Crystal record: KPbIClBr (Pmmm)

This crystal was derived from CsPbCl2Br (P4/mmm; itself made from CsPbI2Br by substitution) by replacing 50% of the Cl by I in an ordered pattern, then replacing Cs by K.

Method
The geometry is from PBEsol (ABINIT, 37 Ha cutoff) under symmetry constraints. Single-point runs followed with the hybrid HSE06@PBE (GPAW). Values from the machine-learned potential PET-MAD-S 1.6 follow a separate relaxation.

Computing times, on virtual CPUs of a shared server
Method | k-points | One run
PBEsol (ABINIT) | 4×4×4 | not given
r2SCAN+D3(BJ) (GPAW) | 4×4×4 | 2.9 min on 2 CPUs
HSE06@PBE (GPAW) | 3×2×2 | 35 s on 2 CPUs
PET-MAD-S 1.6 | n/a | under 1 s on 1 CPU
One run is the wall time to compute the 5-atom cell from scratch, at fixed geometry with those k-points, plus any analysis of its bands, orbitals and charges, which differs between methods.

A machine-learned potential finds that this structure, once disturbed, distorts and gains at least 77 meV per atom. The HSE06@PBE k-mesh misses a band edge, which was reached by a step of 0.51 eV along the PBEsol bands. Spin-orbit coupling is left out of the properties listed below, though the crystal holds I and Pb. The formation energy's elemental references include the Br2 molecule and the I2 molecule.

Properties
Property | Method and value
Band gap (eV) | PBEsol gives 1.21, HSE06@PBE gives 1.83
Formation energy (eV/atom) | PBEsol gives −1.259, PET-MAD-S 1.6 gives −1.444
Volume per atom (Å³) | PBEsol gives 41.20, PET-MAD-S 1.6 gives 42.06
Bulk modulus (GPa) | PET-MAD-S 1.6 gives 20
Shear modulus (GPa) | PET-MAD-S 1.6 gives 8

In PBEsol the gap is direct; the valence edge is mainly Pb s, Br p and I p; the conduction edge is mainly Pb p.

Stability
At 0 K, LDA in the program VASP finds it unstable, with imaginary vibration at the zone centre (down to 73i cm⁻¹).

Structure
Orthorhombic, Pmmm (No. 47), with a = 5.567 Å, b = 5.868 Å, c = 6.306 Å
I 1c (0, 0, 1/2)
Cl 1b (1/2, 0, 0)
Br 1e (0, 1/2, 0)
K 1h (1/2, 1/2, 1/2)
Pb 1a (0, 0, 0)